Relaxed structures: SiO2

Biaxial strain was applied to SiO2 in the (010) plane. Positive strain is tensile. The atoms and the rest of the lattice relaxed, so that the only stress is the imposed one.

SiO2 (C2221), relaxed in HSE06 (VASP):
{"group": "C222_1", "cell": {"a": 5.044, "b": 8.881, "c": 8.355}, "sites": [["O", "4a", 0.148, 0, 0.5], ["O", "4b", 0, 0.1588, 0.75], ["O", "8c", 0.1885, 0.2221, 0.036], ["Si", "8c", 0.0663, 0.1649, 0.5627]]}

SiO2 (C2221), relaxed in TM (VASP):
{"group": "C222_1", "cell": {"a": 4.822, "b": 8.768, "c": 8.084}, "sites": [["O", "4a", 0.2339, 0, 0.5], ["O", "4b", 0, 0.1488, 0.75], ["O", "8c", 0.1383, 0.2131, 0.0596], ["Si", "8c", 0.1124, 0.1626, 0.5632]]}

SiO2 (C2221), relaxed in PBEsol+D3 (SIESTA):
{"group": "C222_1", "cell": {"a": 4.571, "b": 8.652, "c": 7.874}, "sites": [["O", "4a", 0.201, 0.5, 0], ["O", "4b", 0, 0.1332, 0.75], ["O", "8c", 0.1131, 0.2043, 0.0736], ["Si", "8c", 0.1413, 0.1594, 0.5639]]}

SiO2 (C2221), +0.8% biaxial strain in the (010) plane, relaxed in HSE06 (VASP):
{"group": "C222_1", "cell": {"a": 5.084, "b": 8.86, "c": 8.423}, "sites": [["O", "4a", 0.1331, 0, 0.5], ["O", "4b", 0, 0.1603, 0.75], ["O", "8c", 0.2052, 0.2209, 0.0297], ["Si", "8c", 0.0543, 0.1654, 0.5627]]}

SiO2 (C2221), +0.8% biaxial strain in the (010) plane, relaxed in PBEsol (Quantum ESPRESSO):
{"group": "C222_1", "cell": {"a": 5.023, "b": 8.822, "c": 8.38}, "sites": [["O", "4a", 0.1686, 0, 0.5], ["O", "4b", 0, 0.1565, 0.75], ["O", "8c", 0.1886, 0.2152, 0.0392], ["Si", "8c", 0.0708, 0.1646, 0.5628]]}

SiO2 (C2221), +0.8% biaxial strain in the (010) plane, relaxed in r2SCAN (VASP):
{"group": "C222_1", "cell": {"a": 4.982, "b": 8.827, "c": 8.273}, "sites": [["O", "4a", 0.1772, 0, 0.5], ["O", "4b", 0, 0.1561, 0.75], ["O", "8c", 0.171, 0.2188, 0.0441], ["Si", "8c", 0.0822, 0.1644, 0.5629]]}

SiO2 (C2221), +0.8% biaxial strain in the (010) plane, relaxed in TM (VASP):
{"group": "C222_1", "cell": {"a": 4.86, "b": 8.751, "c": 8.148}, "sites": [["O", "4a", 0.2242, 0, 0.5], ["O", "4b", 0, 0.1502, 0.75], ["O", "8c", 0.1472, 0.2126, 0.0562], ["Si", "8c", 0.1054, 0.1631, 0.5632]]}

SiO2 (C2221), +1.6% biaxial strain in the (010) plane, relaxed in HSE06 (VASP) (doubtful: two programs disagree under PBEsol):
{"group": "C222_1", "cell": {"a": 5.124, "b": 8.85, "c": 8.49}, "sites": [["O", "4a", 0.1155, 0, 0], ["O", "4b", 0, 0.1622, 0.25], ["O", "8c", 0.2225, 0.2206, 0.5227], ["Si", "8c", 0.0414, 0.166, 0.0628]]}

SiO2 (C2221), +1.6% biaxial strain in the (010) plane, relaxed in PBEsol (Quantum ESPRESSO) (doubtful: two programs disagree under PBEsol):
{"group": "C222_1", "cell": {"a": 5.063, "b": 8.804, "c": 8.447}, "sites": [["O", "4a", 0.1544, 0, 0.5], ["O", "4b", 0, 0.1583, 0.75], ["O", "8c", 0.2044, 0.2141, 0.0331], ["Si", "8c", 0.0594, 0.1651, 0.5628]]}

SiO2 (C2221), +1.6% biaxial strain in the (010) plane, relaxed in r2SCAN (VASP) (doubtful: two programs disagree under PBEsol):
{"group": "C222_1", "cell": {"a": 5.022, "b": 8.811, "c": 8.339}, "sites": [["O", "4a", 0.1649, 0, 0.5], ["O", "4b", 0, 0.1575, 0.75], ["O", "8c", 0.1841, 0.218, 0.0391], ["Si", "8c", 0.0725, 0.1648, 0.5629]]}

SiO2 (C2221), +1.6% biaxial strain in the (010) plane, relaxed in TM (VASP):
{"group": "C222_1", "cell": {"a": 4.899, "b": 8.733, "c": 8.213}, "sites": [["O", "4a", 0.2144, 0, 0.5], ["O", "4b", 0, 0.1516, 0.75], ["O", "8c", 0.1573, 0.2118, 0.0525], ["Si", "8c", 0.0977, 0.1635, 0.5632]]}

SiO2 (C2221), +2.4% biaxial strain in the (010) plane, relaxed in HSE06 (VASP):
{"group": "C222_1", "cell": {"a": 5.165, "b": 8.842, "c": 8.557}, "sites": [["O", "4a", 0.0748, 0, 0], ["O", "4b", 0, 0.1667, 0.25], ["O", "8c", 0.2335, 0.2808, 0.0053], ["Si", "8c", 0.0098, 0.1671, 0.0627]]}

SiO2 (C2221), +2.4% biaxial strain in the (010) plane, relaxed in PBEsol (Quantum ESPRESSO):
{"group": "C222_1", "cell": {"a": 5.103, "b": 8.789, "c": 8.513}, "sites": [["O", "4a", 0.1379, 0, 0], ["O", "4b", 0, 0.1605, 0.25], ["O", "8c", 0.2216, 0.2133, 0.5262], ["Si", "8c", 0.0469, 0.1658, 0.0628]]}

SiO2 (C2221), +2.4% biaxial strain in the (010) plane, relaxed in r2SCAN (VASP):
{"group": "C222_1", "cell": {"a": 5.062, "b": 8.794, "c": 8.404}, "sites": [["O", "4a", 0.1508, 0, 0.5], ["O", "4b", 0, 0.1592, 0.75], ["O", "8c", 0.1995, 0.217, 0.0332], ["Si", "8c", 0.0613, 0.1654, 0.5629]]}

SiO2 (C2221), +2.4% biaxial strain in the (010) plane, relaxed in TM (VASP):
{"group": "C222_1", "cell": {"a": 4.937, "b": 8.712, "c": 8.278}, "sites": [["O", "4a", 0.2041, 0, 0.5], ["O", "4b", 0, 0.1529, 0.75], ["O", "8c", 0.1689, 0.2106, 0.0482], ["Si", "8c", 0.0894, 0.164, 0.5632]]}

SiO2 (C2221), +2.4% biaxial strain in the (010) plane, other dimensions held, relaxed in HSE06 (VASP):
{"group": "C222_1", "cell": {"a": 5.165, "b": 8.884, "c": 8.557}, "sites": [["O", "4a", 0.0697, 0, 0], ["O", "4b", 0, 0.1663, 0.25], ["O", "8c", 0.2326, 0.2792, 0.0045], ["Si", "8c", 0.0083, 0.1668, 0.0627]]}

SiO2 (C2221), +2.4% biaxial strain in the (010) plane, other dimensions held, relaxed in PBEsol (Quantum ESPRESSO):
{"group": "C222_1", "cell": {"a": 5.103, "b": 8.84, "c": 8.513}, "sites": [["O", "4a", 0.1343, 0, 0.5], ["O", "4b", 0, 0.1603, 0.75], ["O", "8c", 0.2202, 0.2152, 0.0263], ["Si", "8c", 0.0468, 0.1655, 0.5628]]}

SiO2 (C2221), +2.4% biaxial strain in the (010) plane, other dimensions held, relaxed in r2SCAN (VASP):
{"group": "C222_1", "cell": {"a": 5.062, "b": 8.841, "c": 8.404}, "sites": [["O", "4a", 0.148, 0, 0.5], ["O", "4b", 0, 0.1591, 0.75], ["O", "8c", 0.1963, 0.2191, 0.0339], ["Si", "8c", 0.0623, 0.1652, 0.5629]]}

SiO2 (C2221), +2.4% biaxial strain in the (010) plane, other dimensions held, relaxed in TM (VASP):
{"group": "C222_1", "cell": {"a": 4.937, "b": 8.77, "c": 8.278}, "sites": [["O", "4a", 0.2003, 0, 0.5], ["O", "4b", 0, 0.1532, 0.75], ["O", "8c", 0.1663, 0.213, 0.0486], ["Si", "8c", 0.0897, 0.1638, 0.5632]]}
